Relaxed structures: HfO2

A uniaxial stress strained HfO2 along [001]. Positive strain is tensile. The atoms and the rest of the lattice relaxed, so that the only stress is the imposed one.

HfO2 (P21/c), relaxed in OFR2 (VASP):
{"group": "P2_1/c", "cell": {"a": 5.077, "b": 5.157, "c": 5.246, "beta": 99.58}, "sites": [["Hf", "4e", 0.2229, 0.0427, 0.2921], ["O", "4e", 0.0531, 0.7417, 0.5197], ["O", "4e", 0.4285, 0.1623, 0.6597]]}

HfO2 (P21/c), +1% uniaxial strain along [001], relaxed in r2SCAN (VASP):
{"group": "P2_1/c", "cell": {"a": 5.093, "b": 5.138, "c": 5.322, "beta": 99.63}, "sites": [["Hf", "4e", 0.224, 0.0419, 0.292], ["O", "4e", 0.052, 0.7431, 0.5232], ["O", "4e", 0.4332, 0.1735, 0.6495]]}

HfO2 (P21/c), +1% uniaxial strain along [001], relaxed in PBEsol (VASP):
{"group": "P2_1/c", "cell": {"a": 5.078, "b": 5.137, "c": 5.298, "beta": 99.83}, "sites": [["Hf", "4e", 0.2228, 0.0431, 0.2923], ["O", "4e", 0.0528, 0.7425, 0.521], ["O", "4e", 0.4319, 0.1695, 0.6531]]}

HfO2 (P21/c), +1% uniaxial strain along [001], relaxed in OFR2 (VASP):
{"group": "P2_1/c", "cell": {"a": 5.078, "b": 5.136, "c": 5.299, "beta": 99.77}, "sites": [["Hf", "4e", 0.223, 0.0431, 0.292], ["O", "4e", 0.0529, 0.7426, 0.5216], ["O", "4e", 0.4321, 0.17, 0.6528]]}

HfO2 (P21/c), +2% uniaxial strain along [001], relaxed in r2SCAN (VASP):
{"group": "P2_1/c", "cell": {"a": 5.09, "b": 5.117, "c": 5.375, "beta": 99.74}, "sites": [["Hf", "4e", 0.2244, 0.0421, 0.2918], ["O", "4e", 0.0519, 0.7438, 0.5255], ["O", "4e", 0.4358, 0.1795, 0.6439]]}

HfO2 (P21/c), +2% uniaxial strain along [001], relaxed in PBEsol (VASP):
{"group": "P2_1/c", "cell": {"a": 5.076, "b": 5.116, "c": 5.351, "beta": 99.98}, "sites": [["Hf", "4e", 0.2231, 0.0434, 0.2921], ["O", "4e", 0.0526, 0.7432, 0.5228], ["O", "4e", 0.4348, 0.1758, 0.6473]]}

HfO2 (P21/c), +2% uniaxial strain along [001], relaxed in OFR2 (VASP):
{"group": "P2_1/c", "cell": {"a": 5.076, "b": 5.115, "c": 5.351, "beta": 99.9}, "sites": [["Hf", "4e", 0.2233, 0.0433, 0.2917], ["O", "4e", 0.0526, 0.7434, 0.5237], ["O", "4e", 0.4352, 0.1768, 0.6466]]}

HfO2 (P21/c), +3% uniaxial strain along [001], relaxed in r2SCAN (VASP):
{"group": "P2_1/c", "cell": {"a": 5.085, "b": 5.097, "c": 5.428, "beta": 99.79}, "sites": [["Hf", "4e", 0.2248, 0.0421, 0.2916], ["O", "4e", 0.0519, 0.7445, 0.528], ["O", "4e", 0.4377, 0.1843, 0.6395]]}

HfO2 (P21/c), +3% uniaxial strain along [001], relaxed in PBEsol (VASP):
{"group": "P2_1/c", "cell": {"a": 5.072, "b": 5.097, "c": 5.403, "beta": 100.09}, "sites": [["Hf", "4e", 0.2234, 0.0436, 0.2919], ["O", "4e", 0.0525, 0.7439, 0.5249], ["O", "4e", 0.4371, 0.1811, 0.6423]]}

HfO2 (P21/c), +3% uniaxial strain along [001], relaxed in OFR2 (VASP):
{"group": "P2_1/c", "cell": {"a": 5.072, "b": 5.096, "c": 5.404, "beta": 100.0}, "sites": [["Hf", "4e", 0.2237, 0.0435, 0.2915], ["O", "4e", 0.0525, 0.744, 0.5258], ["O", "4e", 0.4375, 0.1822, 0.6416]]}

HfO2 (P21/c), +3% uniaxial strain along [001], other dimensions held, relaxed in r2SCAN (VASP) (doubtful: two programs disagree under PBEsol):
{"group": "P2_1/c", "cell": {"a": 5.097, "b": 5.159, "c": 5.428, "beta": 99.77}, "sites": [["Hf", "4e", 0.2249, 0.0431, 0.2912], ["O", "4e", 0.0508, 0.7437, 0.5288], ["O", "4e", 0.4364, 0.1805, 0.6421]]}

HfO2 (P21/c), +3% uniaxial strain along [001], other dimensions held, relaxed in PBEsol (VASP) (doubtful: two programs disagree under PBEsol):
{"group": "P2_1/c", "cell": {"a": 5.082, "b": 5.157, "c": 5.403, "beta": 99.93}, "sites": [["Hf", "4e", 0.2236, 0.0443, 0.2915], ["O", "4e", 0.0515, 0.7431, 0.5256], ["O", "4e", 0.4357, 0.1775, 0.6448]]}

HfO2 (P21/c), +3% uniaxial strain along [001], other dimensions held, relaxed in OFR2 (VASP):
{"group": "P2_1/c", "cell": {"a": 5.081, "b": 5.157, "c": 5.404, "beta": 99.86}, "sites": [["Hf", "4e", 0.2239, 0.0443, 0.291], ["O", "4e", 0.0515, 0.7432, 0.5266], ["O", "4e", 0.4359, 0.1783, 0.6442]]}
